Relaxed structures: Zr2Al3

In Zr2Al3, one Zr atom in 12 was replaced by Ti or W. All runs used one cell of 30 atoms, in which the atoms and the lattice relaxed.

Zr2Al3 (Fdd2), relaxed in HSE12s:
{"group": "Fdd2", "cell": {"a": 9.587, "b": 13.901, "c": 5.561}, "sites": [["Al", "8a", 0, 0, 0.862], ["Al", "16b", 0.069, 0.3847, 0.9919], ["Zr", "16b", 0.0682, 0.3027, 0.4992]]}

Ti substituting for Zr in Zr2Al3 (Fdd2), 1 in 12, relaxed in r2SCAN:
30
Lattice="4.752 6.9207 0.0059 4.8151 -6.9641 -0.0114 -4.7788 0.0114 -8.3151" pbc="T T T"
Al 2.422 -3.493 -7.661
Al -1.73 -1.913 -6.961
Al 1.745 1.89 -6.958
Zr 3.071 -0.74 -6.945
Zr -3.067 0.717 -6.939
Al 0.011 -0.017 -6.376
Al 4.107 1.599 -5.577
Al 0.645 5.307 -5.564
Zr 0.665 -2.742 -5.541
Zr -0.644 2.722 -5.535
Al 2.336 3.451 -4.82
Al 1.772 -5.08 -4.214
Al 3.084 -1.915 -4.195
Zr -1.707 -0.708 -4.153
Zr 1.722 0.685 -4.158
Al 4.816 -0.059 -3.558
Al 4.165 -5.282 -2.835
Ti 5.404 -2.733 -2.793
Al 0.671 -1.645 -2.819
Zr 4.154 2.682 -2.769
Al 2.404 -3.481 -2.139
Al 1.723 1.945 -1.46
Al 2.975 5.005 -1.46
Zr 3.061 -0.729 -1.389
Zr 6.517 0.698 -1.379
Al -0.011 0.006 -0.854
Al 5.456 -1.667 -0.09
Zr 4.166 -4.232 -0.022
Al 4.108 1.607 -0.043
Zr 5.399 4.196 0.001

Ti substituting for Zr in Zr2Al3 (Fdd2), 1 in 12, relaxed in PBEsol:
30
Lattice="4.7319 6.8653 0.0057 4.7938 -6.9078 -0.0118 -4.7575 0.0108 -8.274" pbc="T T T"
Al 2.41 -3.464 -7.598
Al -1.733 -1.913 -6.939
Zr 3.04 -0.733 -6.916
Zr -3.035 0.71 -6.911
Al 1.749 1.892 -6.935
Al 0.012 -0.016 -6.311
Al 4.1 1.572 -5.56
Zr 0.646 -2.718 -5.519
Zr -0.625 2.698 -5.514
Al 0.632 5.278 -5.549
Al 2.324 3.425 -4.758
Al 1.774 -5.024 -4.207
Al 3.061 -1.915 -4.188
Zr -1.715 -0.699 -4.14
Zr 1.733 0.677 -4.143
Al 4.798 -0.062 -3.506
Al 4.156 -5.251 -2.833
Ti 5.365 -2.709 -2.778
Al 0.657 -1.62 -2.817
Zr 4.154 2.656 -2.757
Al 2.395 -3.452 -2.095
Al 1.726 1.942 -1.467
Al 2.953 4.952 -1.468
Zr 3.026 -0.721 -1.388
Zr 6.509 0.694 -1.378
Al -0.011 0.006 -0.817
Al 5.42 -1.636 -0.1
Al 4.102 1.579 -0.053
Zr 4.166 -4.199 -0.026
Zr 5.358 4.164 -0.003

Ti substituting for Zr in Zr2Al3 (Fdd2), 1 in 12, relaxed in HSE06:
30
Lattice="4.7508 6.8994 0.0054 4.8134 -6.9424 -0.0114 -4.7769 0.0115 -8.3048" pbc="T T T"
Al 2.421 -3.482 -7.636
Al -1.73 -1.916 -6.957
Al 1.748 1.893 -6.955
Zr 3.062 -0.738 -6.94
Zr -3.057 0.714 -6.935
Al 0.011 -0.016 -6.348
Al 4.108 1.588 -5.576
Al 0.643 5.3 -5.563
Zr 0.657 -2.731 -5.538
Zr -0.634 2.715 -5.53
Al 2.332 3.44 -4.792
Al 1.772 -5.056 -4.214
Al 3.083 -1.916 -4.192
Zr -1.716 -0.706 -4.154
Zr 1.731 0.681 -4.161
Al 4.817 -0.06 -3.535
Al 4.164 -5.273 -2.836
Ti 5.395 -2.722 -2.79
Al 0.669 -1.631 -2.819
Zr 4.159 2.673 -2.769
Al 2.4 -3.471 -2.119
Al 1.725 1.942 -1.464
Al 2.972 4.985 -1.463
Zr 3.054 -0.729 -1.394
Zr 6.523 0.697 -1.384
Al -0.013 0.007 -0.832
Al 5.455 -1.652 -0.094
Zr 4.174 -4.215 -0.032
Al 4.109 1.593 -0.047
Zr 5.388 4.183 -0.004

Ti substituting for Zr in Zr2Al3 (Fdd2), 1 in 12, relaxed in HSE12s:
30
Lattice="4.7488 6.9005 0.0052 4.8106 -6.943 -0.0113 -4.7744 0.0113 -8.3031" pbc="T T T"
Al 2.421 -3.483 -7.64
Al -1.728 -1.913 -6.953
Al 1.745 1.89 -6.952
Zr 3.065 -0.738 -6.938
Zr -3.059 0.715 -6.933
Al 0.011 -0.016 -6.351
Al 4.105 1.591 -5.573
Al 0.645 5.298 -5.561
Zr 0.661 -2.731 -5.536
Zr -0.636 2.716 -5.527
Al 2.331 3.441 -4.798
Al 1.769 -5.061 -4.211
Al 3.084 -1.913 -4.189
Zr -1.713 -0.707 -4.153
Zr 1.728 0.682 -4.16
Al 4.815 -0.059 -3.54
Al 4.161 -5.271 -2.833
Ti 5.396 -2.721 -2.789
Al 0.67 -1.633 -2.817
Zr 4.153 2.674 -2.768
Al 2.397 -3.472 -2.125
Al 1.722 1.939 -1.461
Al 2.971 4.988 -1.461
Zr 3.057 -0.731 -1.394
Zr 6.516 0.698 -1.383
Al -0.013 0.007 -0.837
Al 5.455 -1.654 -0.092
Zr 4.168 -4.215 -0.034
Al 4.105 1.596 -0.045
Zr 5.389 4.184 -0.004

W substituting for Zr in Zr2Al3 (Fdd2), 1 in 12, relaxed in r2SCAN:
30
Lattice="4.7352 6.8849 0.0023 4.8004 -6.93 -0.0127 -4.7588 0.0135 -8.2864" pbc="T T T"
Al 2.449 -3.474 -7.589
Al -1.729 -1.917 -6.939
Zr 3.052 -0.733 -6.941
Zr -3.05 0.723 -6.915
Al 1.746 1.904 -6.919
Al 0.022 -0.019 -6.361
Al 4.09 1.577 -5.554
Al 0.637 5.295 -5.56
Zr 0.66 -2.737 -5.525
Zr -0.623 2.716 -5.472
Al 2.319 3.443 -4.767
Al 1.768 -5.066 -4.208
Al 3.08 -1.887 -4.192
Zr -1.702 -0.702 -4.147
Zr 1.729 0.687 -4.137
Al 4.831 -0.084 -3.522
Al 4.16 -5.243 -2.819
W 5.366 -2.717 -2.82
Al 0.663 -1.634 -2.817
Zr 4.153 2.647 -2.754
Al 2.412 -3.46 -2.145
Al 1.714 1.988 -1.462
Al 2.92 4.95 -1.482
Zr 3.052 -0.732 -1.399
Zr 6.506 0.706 -1.36
Al -0.022 0.009 -0.86
Al 5.442 -1.689 -0.133
Zr 4.158 -4.217 -0.03
Al 4.093 1.592 -0.042
Zr 5.373 4.173 -0.021

W substituting for Zr in Zr2Al3 (Fdd2), 1 in 12, relaxed in PBEsol:
30
Lattice="4.717 6.8347 0.0026 4.7772 -6.8761 -0.0131 -4.7379 0.0113 -8.2462" pbc="T T T"
Al 2.436 -3.447 -7.528
Al -1.73 -1.912 -6.921
Zr 3.022 -0.725 -6.912
Zr -3.021 0.717 -6.884
Al 1.748 1.903 -6.898
Al 0.023 -0.017 -6.294
Zr 0.639 -2.716 -5.503
Al 4.085 1.551 -5.539
Al 0.625 5.268 -5.547
Zr -0.604 2.694 -5.448
Al 2.314 3.42 -4.72
Al 1.767 -5.013 -4.201
Al 3.053 -1.884 -4.185
Zr -1.712 -0.695 -4.134
Zr 1.737 0.684 -4.121
Al 4.81 -0.085 -3.476
Al 4.146 -5.22 -2.813
W 5.329 -2.699 -2.808
Al 0.648 -1.608 -2.813
Zr 4.151 2.626 -2.743
Al 2.401 -3.433 -2.103
Al 1.718 1.979 -1.464
Al 2.905 4.905 -1.486
Zr 3.02 -0.724 -1.399
Zr 6.494 0.702 -1.357
Al -0.018 0.008 -0.82
Al 5.406 -1.657 -0.141
Al 4.086 1.566 -0.051
Zr 4.153 -4.184 -0.034
Zr 5.337 4.143 -0.024

W substituting for Zr in Zr2Al3 (Fdd2), 1 in 12, relaxed in HSE06:
30
Lattice="4.7365 6.8635 0.0022 4.7954 -6.9041 -0.0119 -4.7574 0.0118 -8.2772" pbc="T T T"
Al 2.451 -3.459 -7.563
Al -1.73 -1.917 -6.939
Zr 3.039 -0.728 -6.94
Zr -3.037 0.723 -6.908
Al 1.747 1.906 -6.914
Al 0.022 -0.017 -6.329
Al 4.092 1.56 -5.553
Al 0.634 5.29 -5.567
Zr 0.648 -2.73 -5.524
Zr -0.613 2.709 -5.461
Al 2.32 3.433 -4.747
Al 1.764 -5.043 -4.208
Al 3.073 -1.877 -4.195
Zr -1.713 -0.7 -4.152
Zr 1.74 0.689 -4.137
Al 4.833 -0.086 -3.492
Al 4.155 -5.239 -2.816
W 5.353 -2.713 -2.825
Al 0.657 -1.613 -2.818
Zr 4.159 2.641 -2.752
Al 2.411 -3.447 -2.13
Al 1.715 1.985 -1.464
Al 2.919 4.933 -1.487
Zr 3.038 -0.728 -1.404
Zr 6.514 0.709 -1.36
Al -0.022 0.009 -0.83
Al 5.437 -1.672 -0.14
Zr 4.162 -4.2 -0.033
Al 4.095 1.577 -0.046
Zr 5.366 4.158 -0.03

W substituting for Zr in Zr2Al3 (Fdd2), 1 in 12, relaxed in HSE12s:
30
Lattice="4.7325 6.8632 0.002 4.7947 -6.9061 -0.0115 -4.7553 0.0133 -8.2746" pbc="T T T"
Al 2.451 -3.461 -7.564
Al -1.728 -1.915 -6.933
Zr 3.042 -0.729 -6.938
Zr -3.041 0.723 -6.907
Al 1.744 1.904 -6.909
Al 0.022 -0.017 -6.335
Al 0.635 5.287 -5.561
Zr 0.652 -2.729 -5.521
Al 4.086 1.564 -5.548
Zr -0.616 2.709 -5.459
Al 2.316 3.433 -4.746
Al 1.763 -5.046 -4.204
Al 3.075 -1.876 -4.19
Zr -1.708 -0.7 -4.149
Zr 1.735 0.687 -4.135
Al 4.832 -0.087 -3.498
Al 4.153 -5.234 -2.813
W 5.352 -2.711 -2.823
Al 0.66 -1.619 -2.815
Zr 4.154 2.638 -2.751
Al 2.411 -3.447 -2.133
Al 1.712 1.985 -1.463
Al 2.917 4.934 -1.485
Zr 3.043 -0.73 -1.404
Zr 6.507 0.708 -1.359
Al -0.023 0.01 -0.84
Al 5.438 -1.678 -0.138
Zr 4.158 -4.203 -0.033
Al 4.09 1.58 -0.044
Zr 5.365 4.159 -0.029
